Relaxed structures: Li4Cl3Br

One point defect at a time was put into Li4Cl3Br: Li vacancy (next to 6 Cl); Cl-on-Br antisite. The perfect cell has 32 atoms. Its lattice was held, and the atoms relaxed.

Li4Cl3Br (Pm-3m), relaxed in PBEsol (GPAW):
{"group": "Pm-3m", "cell": {"a": 5.172}, "sites": [["Br", "1b", 0.5, 0.5, 0.5], ["Cl", "3d", 0, 0, 0.5], ["Li", "1a", 0, 0, 0], ["Li", "3c", 0, 0.5, 0.5]]}

Li4Cl3Br (Pm-3m), relaxed in LDA (VASP):
{"group": "Pm-3m", "cell": {"a": 5.074}, "sites": [["Br", "1b", 0.5, 0.5, 0.5], ["Cl", "3d", 0, 0, 0.5], ["Li", "1a", 0, 0, 0], ["Li", "3c", 0, 0.5, 0.5]]}

Li4Cl3Br (Pm-3m), relaxed in PBEsol+D3 (SIESTA):
{"group": "Pm-3m", "cell": {"a": 5.12}, "sites": [["Br", "1b", 0.5, 0.5, 0.5], ["Cl", "3d", 0, 0, 0.5], ["Li", "1a", 0, 0, 0], ["Li", "3c", 0, 0.5, 0.5]]}

A neutral Li vacancy (next to 6 Cl) in Li4Cl3Br (Pm-3m), 32-atom cell, relaxed in PBEsol (GPAW):
31
Lattice="5.1717 -5.1717 5.1717 -5.1717 -5.1717 -5.1717 5.1717 -5.1717 -5.1717" pbc="T T T"
Li 2.652 -12.993 -5.178
Li 0.007 -10.343 -5.175
Cl 2.586 -10.345 -5.177
Cl 0 -7.759 -5.177
Li 2.649 -7.695 -5.177
Li 5.173 -12.991 -2.652
Li 5.172 -7.698 -2.651
Li -2.655 -5.174 -2.654
Cl 5.172 -10.346 -2.591
Br 2.586 -7.76 -2.592
Cl 0.001 -5.173 -2.591
Li 2.644 -5.173 -2.647
Li 2.52 -10.345 -2.523
Li 7.815 -10.345 -2.528
Li -0.001 -7.821 -2.529
Cl 5.169 -5.173 -2.49
Cl 2.685 -10.345 -0.005
Li 5.172 -10.347 -0.007
Cl 7.656 -10.344 -0.005
Li 2.53 -7.819 -0.006
Cl 5.172 -7.759 -0.005
Cl 0.003 -7.662 -0.006
Li 0.002 -5.174 -0.007
Cl 2.586 -5.174 -0.005
Cl 0.003 -2.688 -0.006
Li 2.526 -2.528 -0.006
Cl 5.17 -5.173 2.482
Br 2.586 -7.76 2.581
Br 7.758 -7.758 2.58
Li 5.173 -7.698 2.642
Br 2.586 -2.587 2.581

A neutral Li vacancy (next to 6 Cl) in Li4Cl3Br (Pm-3m), 32-atom cell, relaxed in PBEsol+D3 (SIESTA):
31
Lattice="5.1197 -5.1197 5.1197 -5.1197 -5.1197 -5.1197 5.1197 -5.1197 -5.1197" pbc="T T T"
Cl 2.56 -10.24 -5.125
Cl 0.002 -7.681 -5.125
Li 2.612 -7.633 -5.125
Li 0 -5.123 -5.123
Li 5.12 -12.851 -2.613
Cl 5.12 -10.24 -2.565
Br 2.56 -7.681 -2.565
Li 5.12 -7.635 -2.615
Li -2.611 -5.121 -2.615
Cl 0 -5.12 -2.565
Li 2.608 -5.12 -2.614
Li 2.511 -10.24 -2.515
Li 0 -7.731 -2.514
Cl 5.118 -5.121 -2.489
Cl 2.635 -10.241 -0.006
Cl 7.605 -10.241 -0.004
Li 2.512 -7.73 -0.005
Cl 5.121 -7.681 -0.006
Li 7.728 -7.729 -0.005
Cl 0 -7.604 -0.005
Li 0.001 -5.12 -0.003
Cl 2.56 -5.12 -0.004
Li 5.121 -5.12 -0.004
Cl 0.002 -2.637 -0.006
Li 2.513 -2.515 -0.005
Cl 5.12 -5.122 2.48
Br 2.56 -7.681 2.555
Br 7.68 -7.681 2.555
Li 5.119 -7.634 2.601
Li 2.609 -5.121 2.607
Br 2.56 -2.561 2.555

A neutral Cl-on-Br antisite in Li4Cl3Br (Pm-3m), 32-atom cell, relaxed in PBEsol (GPAW):
{"group": "Im-3m", "cell": {"a": 10.343}, "sites": [["Br", "6b", 0, 0, 0.5], ["Cl", "2a", 0, 0, 0], ["Cl", "24h", 0, 0.2488, 0.2488], ["Li", "8c", 0.25, 0.25, 0.25], ["Li", "12d", 0, 0.25, 0.5], ["Li", "12e", 0, 0, 0.2434]]}

A neutral Cl-on-Br antisite in Li4Cl3Br (Pm-3m), 32-atom cell, relaxed in LDA (VASP):
{"group": "Im-3m", "cell": {"a": 10.147}, "sites": [["Br", "6b", 0, 0, 0.5], ["Cl", "2a", 0, 0, 0], ["Cl", "24h", 0, 0.2487, 0.2487], ["Li", "8c", 0.25, 0.25, 0.25], ["Li", "12d", 0, 0.25, 0.5], ["Li", "12e", 0, 0, 0.2432]]}

A neutral Cl-on-Br antisite in Li4Cl3Br (Pm-3m), 32-atom cell, relaxed in PBEsol+D3 (SIESTA):
{"group": "Im-3m", "cell": {"a": 10.239}, "sites": [["Br", "6b", 0, 0, 0.5], ["Cl", "2a", 0, 0, 0], ["Cl", "24h", 0, 0.2488, 0.2488], ["Li", "8c", 0.25, 0.25, 0.25], ["Li", "12d", 0, 0.25, 0.5], ["Li", "12e", 0, 0, 0.2433]]}
